Relaxed structures: Sr2Au4Ge3As

In Sr2Au4Ge3As, one Ge atom in 9 (4-fold site) was replaced by Ga or Pb. All runs used one cell of 30 atoms, in which the atoms and the lattice relaxed.

Sr2Au4Ge3As (C222), relaxed in r2SCAN:
{"group": "C222", "cell": {"a": 6.379, "b": 6.397, "c": 10.639}, "sites": [["As", "2d", 0, 0, 0.5], ["Au", "2a", 0, 0, 0], ["Au", "2b", 0, 0.5, 0], ["Au", "4k", 0.25, 0.25, 0.3668], ["Ge", "2c", 0, 0.5, 0.5], ["Ge", "4k", 0.25, 0.25, 0.1301], ["Sr", "4k", 0.25, 0.25, 0.7522]]}

Sr2Au4Ge3As (C222), relaxed in PBEsol:
{"group": "C222", "cell": {"a": 6.316, "b": 6.332, "c": 10.596}, "sites": [["As", "2d", 0, 0, 0.5], ["Au", "2a", 0, 0, 0], ["Au", "2b", 0, 0.5, 0], ["Au", "4k", 0.25, 0.25, 0.3667], ["Ge", "2c", 0, 0.5, 0.5], ["Ge", "4k", 0.25, 0.25, 0.1305], ["Sr", "4k", 0.25, 0.25, 0.7526]]}

Sr2Au4Ge3As (C222), relaxed in HSE06:
{"group": "C222", "cell": {"a": 6.343, "b": 6.372, "c": 10.752}, "sites": [["As", "2d", 0, 0, 0.5], ["Au", "2a", 0, 0, 0], ["Au", "2b", 0, 0.5, 0], ["Au", "4k", 0.25, 0.25, 0.3654], ["Ge", "2c", 0, 0.5, 0.5], ["Ge", "4k", 0.25, 0.25, 0.1305], ["Sr", "4k", 0.25, 0.25, 0.7529]]}

Sr2Au4Ge3As (C222), relaxed in HISS:
{"group": "C222", "cell": {"a": 6.312, "b": 6.337, "c": 10.757}, "sites": [["As", "2d", 0, 0, 0.5], ["Au", "2a", 0, 0, 0], ["Au", "2b", 0, 0.5, 0], ["Au", "4k", 0.25, 0.25, 0.365], ["Ge", "2c", 0, 0.5, 0.5], ["Ge", "4k", 0.25, 0.25, 0.131], ["Sr", "4k", 0.25, 0.25, 0.7531]]}

Ga substituting for Ge (4-fold site) in Sr2Au4Ge3As (C222), 1 in 9, relaxed in r2SCAN:
{"group": "C222", "cell": {"a": 6.356, "b": 19.186, "c": 10.672}, "sites": [["As", "2d", 0, 0, 0.5], ["As", "4h", 0, 0.3347, 0.5], ["Au", "2a", 0, 0, 0], ["Au", "2b", 0, 0.5, 0], ["Au", "4g", 0, 0.1672, 0], ["Au", "4g", 0, 0.3329, 0], ["Au", "4k", 0.25, 0.25, 0.6324], ["Au", "8l", 0.2488, 0.4176, 0.3653], ["Ga", "2c", 0, 0.5, 0.5], ["Ge", "4h", 0, 0.1657, 0.5], ["Ge", "4k", 0.25, 0.25, 0.8692], ["Ge", "8l", 0.249, 0.4165, 0.1293], ["Sr", "4k", 0.25, 0.25, 0.2492], ["Sr", "8l", 0.2493, 0.0836, 0.7535]]}

Ga substituting for Ge (4-fold site) in Sr2Au4Ge3As (C222), 1 in 9, relaxed in PBEsol:
{"group": "C222", "cell": {"a": 6.297, "b": 18.99, "c": 10.626}, "sites": [["As", "2d", 0, 0, 0.5], ["As", "4h", 0, 0.3345, 0.5], ["Au", "2a", 0, 0, 0], ["Au", "2b", 0, 0.5, 0], ["Au", "4g", 0, 0.1672, 0], ["Au", "4g", 0, 0.3329, 0], ["Au", "4k", 0.25, 0.25, 0.6326], ["Au", "8l", 0.2489, 0.4175, 0.3653], ["Ga", "2c", 0, 0.5, 0.5], ["Ge", "4h", 0, 0.1658, 0.5], ["Ge", "4k", 0.25, 0.25, 0.8689], ["Ge", "8l", 0.2492, 0.4165, 0.1295], ["Sr", "4k", 0.25, 0.25, 0.2486], ["Sr", "8l", 0.2494, 0.0835, 0.7539]]}

Ga substituting for Ge (4-fold site) in Sr2Au4Ge3As (C222), 1 in 9, relaxed in HSE06:
{"group": "C222", "cell": {"a": 6.328, "b": 19.093, "c": 10.788}, "sites": [["As", "2d", 0, 0, 0.5], ["As", "4h", 0, 0.3343, 0.5], ["Au", "2a", 0, 0, 0], ["Au", "2b", 0, 0.5, 0], ["Au", "4g", 0, 0.1672, 0], ["Au", "4g", 0, 0.3329, 0], ["Au", "4k", 0.25, 0.25, 0.634], ["Au", "8l", 0.2493, 0.4172, 0.3637], ["Ga", "2c", 0, 0.5, 0.5], ["Ge", "4h", 0, 0.1657, 0.5], ["Ge", "4k", 0.25, 0.25, 0.869], ["Ge", "8l", 0.2488, 0.4166, 0.1295], ["Sr", "4k", 0.25, 0.25, 0.2482], ["Sr", "8l", 0.2492, 0.0836, 0.7544]]}

Ga substituting for Ge (4-fold site) in Sr2Au4Ge3As (C222), 1 in 9, relaxed in HISS:
{"group": "C222", "cell": {"a": 6.294, "b": 18.993, "c": 10.797}, "sites": [["As", "2d", 0, 0, 0.5], ["As", "4h", 0, 0.3343, 0.5], ["Au", "2a", 0, 0, 0], ["Au", "2b", 0, 0.5, 0], ["Au", "4g", 0, 0.1672, 0], ["Au", "4g", 0, 0.3329, 0], ["Au", "4k", 0.25, 0.25, 0.6345], ["Au", "8l", 0.2491, 0.4172, 0.3634], ["Ga", "2c", 0, 0.5, 0.5], ["Ge", "4h", 0, 0.1656, 0.5], ["Ge", "4k", 0.25, 0.25, 0.8686], ["Ge", "8l", 0.2488, 0.4167, 0.1301], ["Sr", "4k", 0.25, 0.25, 0.2479], ["Sr", "8l", 0.2493, 0.0836, 0.7546]]}

Pb substituting for Ge (4-fold site) in Sr2Au4Ge3As (C222), 1 in 9, relaxed in r2SCAN:
{"group": "C222", "cell": {"a": 6.407, "b": 19.274, "c": 10.782}, "sites": [["As", "2d", 0, 0, 0.5], ["As", "4h", 0, 0.334, 0.5], ["Au", "2a", 0, 0, 0], ["Au", "2b", 0, 0.5, 0], ["Au", "4g", 0, 0.1692, 0], ["Au", "4g", 0, 0.3305, 0], ["Au", "4k", 0.25, 0.25, 0.6329], ["Au", "8l", 0.2264, 0.0891, 0.3551], ["Ge", "4h", 0, 0.1684, 0.5], ["Ge", "4k", 0.25, 0.25, 0.8677], ["Ge", "8l", 0.25, 0.0848, 0.1237], ["Pb", "2c", 0, 0.5, 0.5], ["Sr", "4k", 0.25, 0.25, 0.2472], ["Sr", "8l", 0.2485, 0.4156, 0.7594]]}

Pb substituting for Ge (4-fold site) in Sr2Au4Ge3As (C222), 1 in 9, relaxed in PBEsol:
{"group": "C222", "cell": {"a": 6.34, "b": 19.1, "c": 10.722}, "sites": [["As", "2d", 0, 0, 0.5], ["As", "4h", 0, 0.3336, 0.5], ["Au", "2a", 0, 0, 0], ["Au", "2b", 0, 0.5, 0], ["Au", "4g", 0, 0.169, 0], ["Au", "4g", 0, 0.3308, 0], ["Au", "4k", 0.25, 0.25, 0.6332], ["Au", "8l", 0.2283, 0.0891, 0.3562], ["Ge", "4h", 0, 0.1686, 0.5], ["Ge", "4k", 0.25, 0.25, 0.8676], ["Ge", "8l", 0.2499, 0.0846, 0.1244], ["Pb", "2c", 0, 0.5, 0.5], ["Sr", "4k", 0.25, 0.25, 0.2465], ["Sr", "8l", 0.2487, 0.4158, 0.7594]]}

Pb substituting for Ge (4-fold site) in Sr2Au4Ge3As (C222), 1 in 9, relaxed in HSE06:
{"group": "C222", "cell": {"a": 6.376, "b": 19.194, "c": 10.889}, "sites": [["As", "2d", 0, 0, 0.5], ["As", "4h", 0, 0.3329, 0.5], ["Au", "2a", 0, 0, 0], ["Au", "2b", 0, 0.5, 0], ["Au", "4g", 0, 0.1688, 0], ["Au", "4g", 0, 0.3312, 0], ["Au", "4k", 0.25, 0.25, 0.6355], ["Au", "8l", 0.2285, 0.0891, 0.3548], ["Ge", "4h", 0, 0.1684, 0.5], ["Ge", "4k", 0.25, 0.25, 0.8684], ["Ge", "8l", 0.2498, 0.0846, 0.1247], ["Pb", "2c", 0, 0.5, 0.5], ["Sr", "4k", 0.25, 0.25, 0.2457], ["Sr", "8l", 0.2485, 0.4158, 0.7599]]}

Pb substituting for Ge (4-fold site) in Sr2Au4Ge3As (C222), 1 in 9, relaxed in HISS:
{"group": "C222", "cell": {"a": 6.346, "b": 19.079, "c": 10.899}, "sites": [["As", "2d", 0, 0, 0.5], ["As", "4h", 0, 0.3325, 0.5], ["Au", "2a", 0, 0, 0], ["Au", "2b", 0, 0.5, 0], ["Au", "4g", 0, 0.1688, 0], ["Au", "4g", 0, 0.3314, 0], ["Au", "4k", 0.25, 0.25, 0.6364], ["Au", "8l", 0.2287, 0.089, 0.3546], ["Ge", "4h", 0, 0.1684, 0.5], ["Ge", "4k", 0.25, 0.25, 0.8683], ["Ge", "8l", 0.2497, 0.0845, 0.1253], ["Pb", "2c", 0, 0.5, 0.5], ["Sr", "4k", 0.25, 0.25, 0.245], ["Sr", "8l", 0.2483, 0.4159, 0.7602]]}
